Relaxed structures: In3Al2Sb5

One point defect at a time was put into In3Al2Sb5: Al vacancy; Al-on-In antisite (site 1 of 2); In-on-Sb antisite (site 3 of 3). The perfect cell has 30 atoms. Its lattice was held, and the atoms relaxed.

In3Al2Sb5 (Cm), relaxed in r2SCAN:
{"group": "Cm", "cell": {"a": 7.834, "b": 22.607, "c": 4.531, "beta": 125.34}, "sites": [["Al", "4b", 0.4994, 0.4021, 0.9995], ["In", "2a", 0.0008, 0.5, 0.0007], ["In", "4b", 0.4999, 0.1995, 0.9998], ["Sb", "2a", 0.2361, 0, 0.2361], ["Sb", "4b", 0.2382, 0.1949, 0.2382], ["Sb", "4b", 0.2691, 0.4001, 0.2692]]}

In3Al2Sb5 (Cm), relaxed in PBEsol:
{"group": "Cm", "cell": {"a": 7.793, "b": 22.5, "c": 4.516, "beta": 125.42}, "sites": [["Al", "4b", 0.4991, 0.4021, 0.9992], ["In", "2a", 0.0008, 0.5, 0.0007], ["In", "4b", 0.4997, 0.1996, 0.9996], ["Sb", "2a", 0.2369, 0, 0.237], ["Sb", "4b", 0.2386, 0.1951, 0.2385], ["Sb", "4b", 0.2688, 0.4, 0.2689]]}

A neutral Al vacancy in In3Al2Sb5 (Cm), 30-atom cell, relaxed in r2SCAN:
29
Lattice="-4.5311 0 -6.3911 -9.0622 0 6.3911 -2.2656 11.3033 -3.1955" pbc="T T T"
Sb -6.668 2.274 -5.126
Sb -6.797 6.898 -4.742
In -6.797 0.096 -3.294
In -6.811 4.444 -3.297
Al -11.319 9.102 -3.196
Al -6.799 9.124 -3.226
In -11.42 4.478 -3.092
Sb -13.582 9.055 -1.681
Sb -9.063 9.064 -1.693
Sb -4.542 9.058 -1.729
Sb -4.538 0.037 -1.561
Sb -4.543 4.392 -1.586
Sb -9.053 0.027 -1.521
Sb -9.057 4.382 -1.533
Sb -13.608 4.062 -1.279
In -13.577 6.669 -0.057
Al -4.513 2.23 0.019
In -9.063 6.777 -0.003
In -4.545 6.764 -0.025
Al -9.073 2.215 0.067
Sb -11.469 2.27 1.316
Sb -6.792 2.263 1.518
Sb -11.325 6.885 1.711
Sb -6.809 6.863 1.711
In -11.238 0.105 3.192
In -11.225 4.411 3.209
Al -11.322 9.179 3.175
In -6.865 0.022 3.264
Sb -9.063 0.284 5.073

A neutral Al vacancy in In3Al2Sb5 (Cm), 30-atom cell, relaxed in PBEsol:
29
Lattice="-4.5161 0 -6.3512 -9.0321 0 6.3512 -2.258 11.2499 -3.1756" pbc="T T T"
Sb -6.572 2.261 -5.149
Sb -6.767 6.857 -4.721
In -6.776 0.11 -3.289
In -6.784 4.404 -3.293
Al -11.286 9.064 -3.175
Al -6.781 9.083 -3.203
In -11.408 4.454 -3.051
Sb -13.538 9.013 -1.658
Sb -9.037 9.028 -1.673
Sb -4.52 9.014 -1.722
Sb -4.52 0.042 -1.565
Sb -4.521 4.367 -1.588
Sb -9.023 0.036 -1.526
Sb -9.023 4.356 -1.539
Sb -13.563 3.954 -1.217
In -13.523 6.606 -0.072
Al -4.484 2.219 0.032
In -9.038 6.737 -0.003
In -4.534 6.725 -0.023
Al -9.065 2.206 0.078
Sb -11.499 2.265 1.271
Sb -6.774 2.253 1.514
Sb -11.289 6.847 1.707
Sb -6.79 6.82 1.703
Al -11.275 9.167 3.137
In -11.18 0.124 3.173
In -11.158 4.375 3.194
In -6.874 0.026 3.266
Sb -9.042 0.382 5.097

A neutral Al-on-In antisite (site 1 of 2) in In3Al2Sb5 (Cm), 30-atom cell, relaxed in r2SCAN:
30
Lattice="-4.5311 0 -6.3911 -9.0622 0 6.3911 -2.2656 11.3033 -3.1955" pbc="T T T"
Sb -6.784 2.274 -4.932
Sb -6.784 6.893 -4.734
Sb -11.316 11.293 -4.693
In -6.793 0.012 -3.208
In -2.274 0.008 -3.189
Al -11.329 4.5 -3.192
In -6.817 4.515 -3.194
Al -11.325 9.05 -3.19
Al -6.793 9.087 -3.197
Al -2.272 9.083 -3.182
Sb -9.051 9.047 -1.706
Sb -4.54 9.033 -1.701
Sb -13.595 9.051 -1.715
Sb -13.496 4.405 -1.601
Sb -9.158 4.402 -1.598
Sb -4.542 0.017 -1.49
Sb -4.531 4.411 -1.53
Al -13.577 2.231 -0.024
Al -9.063 2.234 0
Al -4.546 2.239 0.026
In -13.579 6.774 -0.027
In -9.058 6.765 0.001
In -4.552 6.777 0.029
Sb -11.328 2.26 1.475
Sb -6.808 2.363 1.533
Sb -6.809 6.781 1.741
Sb -11.329 6.897 1.669
Sb -11.328 11.299 1.69
In -6.793 0.033 3.19
In -11.307 4.513 3.196

A neutral Al-on-In antisite (site 1 of 2) in In3Al2Sb5 (Cm), 30-atom cell, relaxed in PBEsol:
30
Lattice="-4.5161 0 -6.3512 -9.0321 0 6.3512 -2.258 11.2499 -3.1756" pbc="T T T"
Sb -6.762 2.264 -4.899
Sb -6.761 6.857 -4.708
Sb -11.278 11.24 -4.669
In -6.77 0.012 -3.189
In -2.266 0.009 -3.168
Al -11.291 4.481 -3.172
In -6.795 4.494 -3.172
Al -11.287 9.009 -3.17
Al -6.77 9.043 -3.175
Al -2.264 9.04 -3.159
Sb -13.549 9.009 -1.702
Sb -9.022 9.004 -1.694
Sb -4.525 8.989 -1.688
Sb -13.454 4.387 -1.592
Sb -9.125 4.384 -1.587
Sb -4.527 0.016 -1.486
Sb -4.516 4.392 -1.523
Al -13.533 2.22 -0.021
Al -9.031 2.223 0.002
Al -4.532 2.226 0.028
In -13.533 6.741 -0.027
In -9.028 6.733 0.001
In -4.537 6.743 0.03
Sb -11.29 2.249 1.467
Sb -6.786 2.35 1.524
Sb -6.787 6.751 1.726
Sb -11.291 6.862 1.657
Sb -11.29 11.245 1.676
In -6.771 0.033 3.17
In -11.27 4.492 3.177

A neutral In-on-Sb antisite (site 3 of 3) in In3Al2Sb5 (Cm), 30-atom cell, relaxed in r2SCAN:
30
Lattice="-4.5311 0 -6.3911 -9.0622 0 6.3911 -2.2656 11.3033 -3.1955" pbc="T T T"
Sb -6.796 2.269 -4.923
Sb -6.799 6.899 -4.731
In -6.794 0 -3.228
In -11.329 4.507 -3.205
In -6.808 4.519 -3.193
Al -11.316 9.098 -3.188
Al -6.794 9.093 -3.197
Sb -4.531 9.035 -1.727
Sb -13.595 9.084 -1.722
Sb -9.058 9.06 -1.709
Sb -9.058 0 -1.521
Sb -4.544 0 -1.516
Sb -9.074 4.403 -1.52
Sb -4.533 4.404 -1.535
Sb -13.595 4.455 -1.526
Al -9.051 2.206 0.008
Al -4.528 2.21 -0.001
Al -13.591 2.265 -0.028
In -13.589 6.837 -0.012
In -9.063 6.796 -0.009
In -4.543 6.785 0.003
Sb -11.33 2.219 1.473
Sb -6.793 2.244 1.487
Sb -11.329 6.848 1.67
Sb -6.808 6.9 1.675
In -11.269 0 3.246
In -6.84 0 3.236
In -11.323 4.466 3.184
Al -11.326 9.039 3.168
In -9.062 0 4.961

A neutral In-on-Sb antisite (site 3 of 3) in In3Al2Sb5 (Cm), 30-atom cell, relaxed in PBEsol:
30
Lattice="-4.5161 0 -6.3512 -9.0321 0 6.3512 -2.258 11.2499 -3.1756" pbc="T T T"
Sb -6.772 2.26 -4.89
Sb -6.776 6.863 -4.705
In -6.771 0 -3.209
In -11.292 4.486 -3.186
In -6.787 4.499 -3.171
Al -11.278 9.057 -3.164
Al -6.77 9.051 -3.175
Sb -13.553 9.046 -1.708
Sb -9.027 9.02 -1.694
Sb -4.514 8.99 -1.714
Sb -9.027 0 -1.519
Sb -4.528 0 -1.514
Sb -13.55 4.435 -1.518
Sb -9.046 4.384 -1.512
Sb -4.518 4.387 -1.53
Al -13.548 2.247 -0.028
Al -9.02 2.193 0.012
Al -4.512 2.199 0
In -13.543 6.806 -0.013
In -9.034 6.764 -0.01
In -4.529 6.751 0.005
Sb -11.295 2.204 1.467
Sb -6.769 2.23 1.482
Sb -11.292 6.814 1.658
Sb -6.788 6.866 1.663
Al -11.29 9.003 3.147
In -11.227 0 3.233
In -6.819 0 3.22
In -11.285 4.444 3.163
In -9.026 0 4.92
